Relaxed structures: VSnO4

Shear strain was applied to VSnO4 between [100] and [001]. The strain is the decrease of the right angle between them, in hundredths of a radian. Indices refer to the conventional cell of the ordered crystal (Cmmm). On the tetragonal axes of the simpler crystal in which V and Sn aren't told apart, [001] is of the type <001> and [100] is of the type <110>. Only the atoms relaxed in the strained cells.

VSnO4 (Cmmm), +1.2% shear strain between [100] and [001], spin-polarized, relaxed in PBEsol (VASP):
{"group": "C2/m", "cell": {"a": 6.498, "b": 6.53, "c": 3.1, "beta": 90.69}, "sites": [["O", "4h", 0, 0.1838, 0.5], ["O", "4i", 0.209, 0.5, 0.0019], ["Sn", "2d", 0, 0.5, 0.5], ["V", "2a", 0, 0, 0]]}

VSnO4 (Cmmm), +2.4% shear strain between [100] and [001], spin-polarized, relaxed in PBEsol (VASP):
{"group": "C2/m", "cell": {"a": 6.498, "b": 6.53, "c": 3.1, "beta": 91.38}, "sites": [["O", "4h", 0, 0.1838, 0.5], ["O", "4i", 0.209, 0.5, 0.0038], ["Sn", "2d", 0, 0.5, 0.5], ["V", "2a", 0, 0, 0]]}

VSnO4 (Cmmm), +3.6% shear strain between [100] and [001], spin-polarized, relaxed in PBEsol (VASP):
{"group": "C2/m", "cell": {"a": 6.499, "b": 6.53, "c": 3.101, "beta": 92.06}, "sites": [["O", "4h", 0, 0.1838, 0.5], ["O", "4i", 0.2091, 0.5, 0.0057], ["Sn", "2d", 0, 0.5, 0.5], ["V", "2a", 0, 0, 0]]}
